CsHgTlCl6 (P312)

The starting structure is a calculated one from the Alexandria database (agm005073954).

Method
Our DFT code relaxed the cell in r2SCAN, with our DFT code's soft PAW datasets, plane waves to 500 eV, Gaussian smearing of 0.02 eV. A copy was also relaxed with the hybrid HSE06 (our DFT code), PBEsol (our DFT code) and the machine-learned potential MACE-MPA-0.

Computing times, on virtual CPUs of a shared AMD EPYC server
Method | k-points | One run
r2SCAN (our DFT code) | 4×4×3 | 38 s on 1 CPU
r2SCAN (VASP) | 4×4×3 | not given
PBEsol (our DFT code) | 4×4×3 | 22 s on 1 CPU
r2SCAN+rVV10 (VASP) | 4×4×3 | not given
HSE06 (our DFT code) | 4×4×3 | 86 s on 2 CPUs
N12-SX (VASP) | 2×2×2 | not given
MACE-MPA-0 | n/a | under 1 s on 1 CPU
One run is the wall time to compute the 9-atom cell from scratch, at fixed geometry with those k-points, plus any analysis of its bands, orbitals and charges, which differs between methods.

Spin-orbit coupling is left out of the properties listed below, though the crystal holds Hg and Tl.

Structure
Trigonal, P312 (No. 149), with a = 6.866 Å, c = 7.816 Å
Cl 6l (0.0080, 0.3753, 0.305)
Cs 1a (0, 0, 0)
Hg 1f (2/3, 1/3, 1/2)
Tl 1d (1/3, 2/3, 1/2)

Cs has 6 Cl at 3.49 Å; Tl has 6 Cl at 2.61 Å; Hg has 6 Cl at 2.69 Å.

Stability
At 0 K, PBEsol finds no imaginary vibration at the zone centre.

Properties
Property | r2SCAN | HSE06 | PBEsol | MACE-MPA-0
Band gap (eV) | 2.54 | 3.36 | 2.11 | n/a
Formation energy (eV/atom) | −1.186 | −1.075 | −1.040 | −1.107
Volume per atom (Å³) | 35.46 | 35.77 | 34.39 | 37.70
Bulk modulus (GPa) | n/a | n/a | 15 | 8
Harmonic-mean electron mass (m_e) | 1.042 | n/a | 0.863 | n/a
Shear modulus (GPa) | n/a | n/a | 4 | 3
Debye temperature from elasticity (K) | n/a | n/a | 105 | 87
Highest TO phonon at Γ (cm⁻¹) | n/a | n/a | 241 | 257

In r2SCAN the gap is nearly direct; the valence edge is mainly Cl p; the conduction edge is mainly Cl p and Tl s.